Relaxed structures: Sn2SiGe3

Films of Sn2SiGe3 with (11-20) faces were cut to different thicknesses. Hydrogen caps every broken bond. Indices refer to the conventional cell of the ordered crystal (P3m1). The in-plane lattice was held at the bulk's, and all atoms relaxed.

The (11-20) surface of Sn2SiGe3 (P3m1), 4.2 Å film, hydrogen-capped, relaxed in PBE (GPAW):
24
Lattice="10.4446 0 0 0 7.3581 0 0 0 17.9477" pbc="T T F"
H 0.253 6.926 6.419
H 3.908 2.152 6.532
H 4.015 5.399 6.626
H 0.305 2.816 6.728
H 7.295 4.243 6.748
H 7.586 0.725 6.784
Sn 0.826 6.112 7.84
Sn 4.433 1.257 7.923
Ge 3.473 6.152 7.889
Ge 10.31 3.654 7.977
Si 7.038 1.316 8.057
Ge 7.839 3.615 8.078
Si 7.038 4.995 9.891
Ge 7.839 7.294 9.869
Sn 4.433 4.937 10.024
Ge 10.31 7.333 9.97
Sn 0.826 2.433 10.108
Ge 3.473 2.473 10.059
H 7.295 0.564 11.2
H 7.586 4.404 11.163
H 0.305 6.495 11.22
H 4.015 1.72 11.322
H 3.908 5.831 11.415
H 0.253 3.247 11.529

The (11-20) surface of Sn2SiGe3 (P3m1), 6.4 Å film, hydrogen-capped, relaxed in PBE (GPAW):
30
Lattice="10.4446 0 0 0 7.3581 0 0 0 20.0718" pbc="T T F"
H 4.009 2.123 6.475
H 0.249 7.009 6.459
H 0.218 2.868 6.626
H 3.992 5.353 6.619
H 7.193 4.233 6.826
H 7.682 0.711 6.876
Sn 0.816 6.13 7.847
Sn 4.477 1.23 7.889
Ge 10.277 3.678 7.913
Ge 3.475 6.141 7.874
Si 7.079 1.286 8.133
Ge 7.809 3.63 8.138
Ge 3.491 2.428 10.036
Sn 0.826 2.451 10.036
Sn 4.405 4.918 10.036
Si 7.04 4.951 10.036
Ge 7.846 7.321 10.036
Ge 10.35 7.322 10.036
Si 7.079 1.286 11.939
Ge 7.809 3.63 11.933
Sn 4.477 1.23 12.182
Ge 10.277 3.678 12.159
Sn 0.816 6.13 12.225
Ge 3.475 6.141 12.198
H 7.682 0.711 13.196
H 7.193 4.233 13.246
H 0.218 2.868 13.446
H 3.992 5.353 13.453
H 4.009 2.123 13.597
H 0.249 7.009 13.613

The (11-20) surface of Sn2SiGe3 (P3m1), 8.5 Å film, hydrogen-capped, relaxed in PBE (GPAW):
36
Lattice="10.4446 0 0 0 7.3581 0 0 0 22.1959" pbc="T T F"
H 4.055 2.109 6.432
H 0.275 7.009 6.415
H 0.173 2.874 6.603
H 3.982 5.344 6.599
H 7.135 4.245 6.907
H 7.73 0.707 6.951
Sn 0.811 6.138 7.822
Sn 4.49 1.221 7.861
Ge 10.259 3.691 7.894
Ge 3.479 6.135 7.859
Si 7.081 1.285 8.183
Ge 7.802 3.634 8.192
Ge 3.489 2.433 9.993
Sn 0.823 2.457 10.007
Sn 4.42 4.914 10.026
Ge 10.337 7.335 10.011
Si 7.059 4.933 10.116
Ge 7.829 7.337 10.109
Si 7.059 1.254 12.08
Ge 7.829 3.658 12.087
Sn 4.42 1.235 12.17
Ge 10.337 3.656 12.185
Sn 0.823 6.136 12.189
Ge 3.489 6.112 12.203
Si 7.081 4.964 14.013
Ge 7.802 7.313 14.004
Ge 10.259 0.012 14.302
Ge 3.479 2.456 14.337
Sn 4.49 4.9 14.335
Sn 0.811 2.459 14.374
H 7.73 4.386 15.245
H 7.135 0.566 15.289
H 3.982 1.665 15.597
H 0.173 6.553 15.593
H 0.275 3.33 15.781
H 4.055 5.788 15.764
